Computed properties of MnNi2Zn4 (R-3m)

MnNi2Zn4 was derived from MnCo2Al4 (R-3m) by replacing Al by Zn, then replacing Co by Ni.

r2SCAN: meta-GGA DFT (our DFT code), gave the structure
HSE06: hybrid DFT (our DFT code), relaxed for itself
PBEsol: plane-wave DFT (our DFT code), relaxed for itself
PBEsol+SOC: plane-wave DFT (VASP), at the r2SCAN geometry

Computing times, on virtual CPUs of a shared AMD EPYC server
Method | k-points | One run
r2SCAN (our DFT code) | 10×10×10 | 2 min on 1 CPU
PBEsol (our DFT code) | 10×10×10 | 63 s on 1 CPU
PBEsol+SOC (VASP) | 10×10×10 | not given
r2SCAN+rVV10 (our DFT code) | 10×10×10 | 72 s on 1 CPU
HSE06 (our DFT code) | 8×8×8 | 58 s on 12 CPUs
PBEsol+DMFT (w2dynamics) | 10×10×10 | not given
One run is the wall time to compute the 7-atom cell from scratch, at fixed geometry with those k-points, plus any analysis of its bands, orbitals and charges, which differs between methods. DMFT's k-points and times are for primitive cells, which can have fewer atoms, and one run covers its bands and all the iterations of its loop.

r2SCAN tends to overstate a metal's moments. The formation energy's elemental references include antiferromagnetic fcc Mn. HSE06 tends to make a metal's bands too wide and its moments too large, so a GGA is often nearer to measurement. The density of states is a broadened average over interpolated bands, and can be 20% or more from the value at the Fermi level itself. Bulk MnNi2Zn4 was computed with parallel spins. At its relaxed geometry under PBEsol, the lower of two antiparallel starts ends within 15 meV per magnetic atom, so the true order is left open.

The crystal is trigonal (R-3m). Its primitive cell in fractional coordinates:
a, b, c = 4.132, 4.132, 6.529 Å; α, β, γ = 108.45°, 108.45°, 60°
Zn 0.1407 0.1407 0.4221
Zn 0.8593 0.8593 0.5779
Zn 0.4138 0.4138 0.2413
Zn 0.5862 0.5862 0.7587
Mn 0 0 0
Ni 0.2775 0.2775 0.8324
Ni 0.7225 0.7225 0.1676

Property | r2SCAN | HSE06 | PBEsol | PBEsol+SOC
Formation energy (eV/atom) | −0.171 | n/a | −0.104 | n/a
Spin moment per atom (μB) | 0.63 | 0.80 | 0.51 | 0.55
Volume per atom (Å³) | 12.84 | n/a | 12.61 | n/a
Bulk modulus (GPa) | n/a | n/a | 106 | n/a
Density of states at E_F (states/eV per atom) | 0.45 | 0.21 | 0.51 | 0.52
Shear modulus (GPa) | n/a | n/a | 42 | n/a

It has no band gap in r2SCAN. It has none in HSE06 either. Dynamical mean-field theory (PBEsol+DMFT in w2dynamics; U = 6 eV and J = 0.76 eV on Mn d; U = 8.5 eV and J = 0.93 eV on Ni d) describes the paramagnet at 600 K. Such results depend on U and J. The paramagnet is a bad metal, in which d electrons of Mn scatter too strongly to form quasiparticles, so it has no mass enhancement. It has unscreened d moments of up to 3.3 μB.

At 0 K, r2SCAN finds no imaginary vibration at the zone centre, though HSE06 finds it unstable against strain.